Relaxed structures: CuZr

In CuZr, every Cu atom was replaced by Zn or Pt. Each began in the structure of CuZr, and the atoms and the lattice relaxed within its symmetry.

CuZr (Pm-3m), unstable to distortion according to a learned potential, relaxed in r2SCAN (VASP):
{"group": "Pm-3m", "cell": {"a": 3.255}, "sites": [["Cu", "1a", 0, 0, 0], ["Zr", "1b", 0.5, 0.5, 0.5]]}

PtZr (Pm-3m), unstable to distortion according to a learned potential, relaxed in r2SCAN (VASP):
{"group": "Pm-3m", "cell": {"a": 3.342}, "sites": [["Pt", "1a", 0, 0, 0], ["Zr", "1b", 0.5, 0.5, 0.5]]}

ZnZr (Pm-3m), held on the lattice of CuZr, relaxed in r2SCAN (VASP):
{"group": "Pm-3m", "cell": {"a": 3.255}, "sites": [["Zn", "1a", 0, 0, 0], ["Zr", "1b", 0.5, 0.5, 0.5]]}

ZnZr (Pm-3m), held on the lattice of CuZr, relaxed in PBEsol (VASP):
{"group": "Pm-3m", "cell": {"a": 3.227}, "sites": [["Zn", "1a", 0, 0, 0], ["Zr", "1b", 0.5, 0.5, 0.5]]}
